Relaxed structures: Ba2BiNbO6

Films of Ba2BiNbO6 with (010) faces were cut to different thicknesses. Each has the bulk's composition, and bare surfaces. Indices refer to the conventional cell of the ordered crystal (C2/m). The in-plane lattice was held at the bulk's, and all atoms relaxed.

The (010) surface of Ba2BiNbO6 (C2/m), 6.0 Å film, relaxed in HSE06:
20
Lattice="8.5168 0.015 0 -0.0622 6.0871 0 0 0 18.8009" pbc="T T F"
O 8.417 1.569 6.929
O 0.038 4.533 6.929
Bi 4.227 3.051 7.756
Nb -0.031 3.044 7.949
Ba 1.905 0.052 8.004
Ba 6.55 6.05 8.004
O 1.964 2.909 8.223
O 6.491 3.193 8.223
O 4.331 1.453 9.037
O 4.123 4.649 9.037
O 8.413 1.613 9.763
O 0.042 4.489 9.763
O 2.264 0.142 10.577
O 6.191 5.96 10.577
Ba 2.322 2.999 10.797
Ba 6.132 3.103 10.797
Nb 4.258 0.008 10.852
Bi 0 0 11.045
O 4.327 1.497 11.872
O 4.127 4.605 11.872

The (010) surface of Ba2BiNbO6 (C2/m), 6.0 Å film, relaxed in PBEsol:
20
Lattice="8.4834 -0.0002 0 -0.0729 6.0839 0 0 0 18.8009" pbc="T T F"
O 8.354 1.539 6.948
O 0.057 4.545 6.948
Bi 4.205 3.042 7.745
Ba 1.888 0.062 8.018
Nb -0.036 3.042 7.976
Ba 6.522 6.022 8.018
O 1.961 2.855 8.229
O 6.45 3.229 8.229
O 4.346 1.42 9.036
O 4.065 4.664 9.036
O 8.343 1.622 9.765
O 0.067 4.462 9.765
O 2.244 0.187 10.572
O 6.166 5.897 10.572
Nb 4.242 0 10.825
Ba 2.317 2.98 10.783
Ba 6.093 3.104 10.783
Bi 0 0 11.056
O 4.335 1.503 11.853
O 4.076 4.581 11.853

The (010) surface of Ba2BiNbO6 (C2/m), 6.0 Å film, relaxed in r2SCAN:
20
Lattice="8.5389 0.0119 0 -0.0647 6.1103 0 0 0 18.8009" pbc="T T F"
O 8.449 1.565 6.916
O 0.025 4.557 6.916
Bi 4.237 3.061 7.746
Nb -0.032 3.055 7.942
Ba 1.913 0.046 7.999
Ba 6.562 6.076 7.999
O 1.971 2.939 8.218
O 6.503 3.183 8.218
O 4.328 1.456 9.044
O 4.146 4.666 9.044
O 8.448 1.617 9.757
O 0.026 4.505 9.757
O 2.266 0.122 10.583
O 6.208 6 10.583
Ba 2.324 3.015 10.802
Ba 6.15 3.108 10.802
Nb 4.269 0.006 10.859
Bi 0 0 11.055
O 4.327 1.508 11.885
O 4.147 4.615 11.885

The (010) surface of Ba2BiNbO6 (C2/m), 6.0 Å film, relaxed in r2SCAN+rVV10:
20
Lattice="8.5069 0.0143 0 -0.0627 6.0954 0 0 0 18.8009" pbc="T T F"
O 8.425 1.56 6.92
O 0.019 4.55 6.92
Bi 4.222 3.055 7.746
Nb -0.031 3.048 7.946
Ba 1.907 0.042 8.003
Ba 6.537 6.068 8.003
O 1.969 2.943 8.221
O 6.475 3.167 8.221
O 4.306 1.452 9.048
O 4.138 4.657 9.048
O 8.423 1.617 9.752
O 0.022 4.493 9.752
O 2.253 0.112 10.58
O 6.191 5.998 10.58
Ba 2.315 3.013 10.798
Ba 6.129 3.096 10.798
Nb 4.253 0.007 10.854
Bi 0 0 11.054
O 4.304 1.509 11.881
O 4.14 4.601 11.881

The (010) surface of Ba2BiNbO6 (C2/m), 9.0 Å film, relaxed in HSE06:
30
Lattice="8.5168 0.015 0 -0.0622 6.0871 0 0 0 21.8028" pbc="T T F"
O 8.392 1.556 6.683
O 0.063 4.547 6.683
Nb -0.031 3.044 7.737
Ba 1.765 0.055 7.853
Ba 6.69 6.047 7.853
O 1.987 2.806 8.085
Bi 4.227 3.051 8.074
O 6.467 3.296 8.085
O 8.323 1.638 9.343
O 0.131 4.464 9.343
O 4.434 1.454 9.449
O 4.021 4.649 9.449
Bi 0 0 10.901
Nb 4.258 0.008 10.901
O 2.367 0.252 10.901
Ba 6.597 3.045 10.901
Ba 1.858 3.057 10.901
O 6.087 5.85 10.901
O 4.434 1.454 12.354
O 4.021 4.649 12.354
O 8.323 1.638 12.46
O 0.131 4.464 12.46
O 1.987 2.806 13.718
Bi 4.227 3.051 13.728
O 6.467 3.296 13.718
Ba 1.765 0.055 13.95
Ba 6.69 6.047 13.95
Nb -0.031 3.044 14.066
O 8.392 1.556 15.12
O 0.063 4.547 15.12

The (010) surface of Ba2BiNbO6 (C2/m), 9.0 Å film, relaxed in PBEsol:
30
Lattice="8.4834 -0.0002 0 -0.0729 6.0839 0 0 0 21.8028" pbc="T T F"
O 8.337 1.52 6.696
O 0.073 4.564 6.696
Nb -0.036 3.042 7.742
Ba 1.759 0.051 7.888
Ba 6.652 6.033 7.888
O 1.971 2.759 8.098
Bi 4.205 3.042 8.068
O 6.44 3.324 8.098
O 8.247 1.631 9.353
O 0.163 4.453 9.353
O 4.472 1.43 9.451
O 3.938 4.653 9.451
Bi 0 0 10.901
Nb 4.242 0 10.901
O 2.345 0.321 10.901
Ba 6.557 3.026 10.901
Ba 1.853 3.057 10.901
O 6.066 5.763 10.901
O 4.472 1.43 12.351
O 8.247 1.631 12.45
O 0.163 4.453 12.45
O 3.938 4.653 12.351
O 1.971 2.759 13.705
Bi 4.205 3.042 13.734
O 6.44 3.324 13.705
Ba 1.759 0.051 13.915
Ba 6.652 6.033 13.915
Nb -0.036 3.042 14.06
O 8.337 1.52 15.106
O 0.073 4.564 15.106

The (010) surface of Ba2BiNbO6 (C2/m), 9.0 Å film, relaxed in r2SCAN:
30
Lattice="8.5389 0.0119 0 -0.0647 6.1103 0 0 0 21.8028" pbc="T T F"
O 8.417 1.55 6.671
O 0.057 4.572 6.671
Nb -0.032 3.055 7.724
Ba 1.78 0.049 7.862
Ba 6.694 6.073 7.862
O 1.994 2.826 8.079
Bi 4.237 3.061 8.051
O 6.48 3.296 8.079
O 8.349 1.644 9.342
O 0.125 4.478 9.342
O 4.444 1.456 9.442
O 4.03 4.667 9.442
Bi 0 0 10.901
Nb 4.269 0.006 10.901
O 2.365 0.251 10.901
Ba 1.87 3.067 10.901
Ba 6.605 3.055 10.901
O 6.109 5.871 10.901
O 4.444 1.456 12.361
O 4.03 4.667 12.361
O 8.349 1.644 12.461
O 0.125 4.478 12.461
O 1.994 2.826 13.724
O 6.48 3.296 13.724
Bi 4.237 3.061 13.751
Ba 1.78 0.049 13.941
Ba 6.694 6.073 13.941
Nb -0.032 3.055 14.078
O 8.417 1.55 15.132
O 0.057 4.572 15.132

The (010) surface of Ba2BiNbO6 (C2/m), 9.0 Å film, relaxed in r2SCAN+rVV10:
30
Lattice="8.5069 0.0143 0 -0.0627 6.0954 0 0 0 21.8028" pbc="T T F"
O 8.386 1.543 6.683
O 0.058 4.567 6.683
Nb -0.031 3.048 7.733
Ba 1.781 0.045 7.881
Ba 6.663 6.065 7.881
Bi 4.222 3.055 8.049
O 1.99 2.819 8.093
O 6.454 3.291 8.093
O 8.316 1.646 9.349
O 0.128 4.464 9.349
O 4.43 1.453 9.444
O 4.014 4.657 9.444
Bi 0 0 10.901
Nb 4.253 0.007 10.901
O 2.351 0.256 10.901
Ba 1.869 3.059 10.901
Ba 6.575 3.051 10.901
O 6.093 5.854 10.901
O 4.43 1.453 12.359
O 4.014 4.657 12.359
O 8.316 1.646 12.454
O 0.128 4.464 12.454
O 1.99 2.819 13.71
O 6.454 3.291 13.71
Bi 4.222 3.055 13.754
Ba 1.781 0.045 13.921
Ba 6.663 6.065 13.921
Nb -0.031 3.048 14.07
O 8.386 1.543 15.12
O 0.058 4.567 15.12

The (010) surface of Ba2BiNbO6 (C2/m), 12.0 Å film, relaxed in HSE06:
40
Lattice="8.5168 0.015 0 -0.0622 6.0871 0 0 0 24.8046" pbc="T T F"
O 8.37 1.572 6.686
O 0.085 4.53 6.686
Nb -0.031 3.044 7.714
Bi 4.227 3.051 7.703
Ba 1.862 0.063 7.826
Ba 6.593 6.039 7.826
O 1.96 2.813 8.046
O 6.495 3.29 8.046
O 4.437 1.47 9.009
O 4.018 4.632 9.009
O 8.328 1.602 9.457
O 0.127 4.5 9.457
O 2.312 0.291 10.471
O 6.143 5.811 10.471
Nb 4.258 0.008 10.704
Ba 2.107 3.048 10.655
Ba 6.347 3.054 10.655
Bi 0 0 10.852
O 4.482 1.407 11.89
O 3.973 4.696 11.89
O 8.262 1.66 12.914
O 0.192 4.443 12.914
Bi 4.227 3.051 13.953
Ba 6.397 0.012 14.15
Nb -0.031 3.044 14.1
Ba 2.058 6.09 14.15
O 1.915 2.76 14.334
O 6.539 3.342 14.334
O 4.416 1.464 15.347
O 4.038 4.638 15.347
O 8.307 1.596 15.796
O 0.147 4.506 15.796
O 2.268 0.238 16.759
O 6.187 5.864 16.759
Ba 2.365 2.988 16.979
Ba 6.089 3.114 16.979
Bi 0 0 17.101
Nb 4.258 0.008 17.09
O 4.374 1.494 18.119
O 4.08 4.608 18.119

The (010) surface of Ba2BiNbO6 (C2/m), 12.0 Å film, relaxed in PBEsol:
40
Lattice="8.4834 -0.0002 0 -0.0729 6.0839 0 0 0 24.8046" pbc="T T F"
O 8.318 1.539 6.755
O 0.093 4.544 6.755
Nb -0.036 3.042 7.788
Bi 4.205 3.042 7.793
Ba 1.831 0.065 7.922
Ba 6.579 6.018 7.922
O 1.953 2.773 8.123
O 6.457 3.31 8.123
O 4.462 1.435 9.109
O 3.949 4.649 9.109
O 8.261 1.602 9.504
O 0.149 4.482 9.504
O 2.298 0.36 10.563
O 6.112 5.723 10.563
Nb 4.242 0 10.746
Ba 6.365 3.023 10.731
Ba 2.045 3.06 10.731
Bi 0 0 10.944
O 4.548 1.381 11.978
O 3.863 4.702 11.978
O 8.141 1.66 12.826
O 0.27 4.423 12.826
Bi 4.205 3.042 13.861
Ba 6.323 0.018 14.074
Nb -0.036 3.042 14.058
Ba 2.087 6.065 14.074
O 1.907 2.681 14.241
O 6.503 3.402 14.241
O 4.427 1.439 15.3
O 3.983 4.644 15.3
O 8.227 1.607 15.696
O 0.183 4.477 15.696
O 2.252 0.269 16.681
O 6.159 5.815 16.681
Ba 2.374 2.976 16.883
Ba 6.036 3.107 16.883
Bi 0 0 17.012
Nb 4.242 0 17.016
O 4.371 1.502 18.049
O 4.04 4.581 18.049

The (010) surface of Ba2BiNbO6 (C2/m), 12.0 Å film, relaxed in r2SCAN:
40
Lattice="8.5389 0.0119 0 -0.0647 6.1103 0 0 0 24.8046" pbc="T T F"
O 8.398 1.568 6.696
O 0.076 4.554 6.696
Nb -0.032 3.055 7.731
Bi 4.237 3.061 7.732
Ba 1.866 0.06 7.846
Ba 6.609 6.063 7.846
O 1.968 2.83 8.07
O 6.506 3.292 8.07
O 4.446 1.468 9.049
O 4.028 4.654 9.049
O 8.351 1.609 9.468
O 0.124 4.513 9.468
O 2.315 0.298 10.514
O 6.16 5.825 10.514
Nb 4.269 0.006 10.722
Ba 2.086 3.063 10.704
Ba 6.388 3.059 10.704
Bi 0 0 10.881
O 4.508 1.403 11.937
O 3.966 4.719 11.937
O 8.268 1.67 12.868
O 0.207 4.452 12.868
Bi 4.237 3.061 13.923
Ba 6.388 0.014 14.1
Nb -0.032 3.055 14.082
Ba 2.087 6.108 14.1
O 1.922 2.763 14.29
O 6.552 3.359 14.29
O 4.426 1.464 15.336
O 4.049 4.659 15.336
O 8.33 1.605 15.755
O 0.144 4.517 15.755
O 2.269 0.231 16.735
O 6.205 5.891 16.735
Ba 2.371 3.001 16.959
Ba 6.103 3.121 16.959
Bi 0 0 17.072
Nb 4.269 0.006 17.073
O 4.378 1.505 18.109
O 4.096 4.617 18.109

The (010) surface of Ba2BiNbO6 (C2/m), 12.0 Å film, relaxed in r2SCAN+rVV10:
40
Lattice="8.5069 0.0143 0 -0.0627 6.0954 0 0 0 24.8046" pbc="T T F"
O 8.367 1.563 6.73
O 0.077 4.547 6.73
Nb -0.031 3.048 7.767
Bi 4.222 3.055 7.77
Ba 1.858 0.058 7.882
Ba 6.586 6.052 7.882
O 1.967 2.82 8.109
O 6.477 3.29 8.109
O 4.435 1.46 9.088
O 4.009 4.649 9.088
O 8.314 1.612 9.491
O 0.13 4.498 9.491
O 2.302 0.312 10.549
O 6.142 5.798 10.549
Nb 4.253 0.007 10.738
Ba 2.064 3.058 10.745
Ba 6.38 3.052 10.745
Bi 0 0 10.909
O 4.509 1.395 11.967
O 3.935 4.715 11.967
O 8.22 1.674 12.838
O 0.224 4.435 12.838
Bi 4.222 3.055 13.896
Ba 6.349 0.017 14.06
Nb -0.031 3.048 14.067
Ba 2.095 6.092 14.06
O 1.92 2.743 14.255
O 6.524 3.367 14.255
O 4.415 1.457 15.314
O 4.029 4.652 15.314
O 8.294 1.609 15.716
O 0.15 4.501 15.716
O 2.255 0.235 16.695
O 6.189 5.875 16.695
Ba 2.364 2.997 16.923
Ba 6.08 3.113 16.923
Bi 0 0 17.035
Nb 4.253 0.007 17.038
O 4.362 1.506 18.075
O 4.083 4.603 18.075
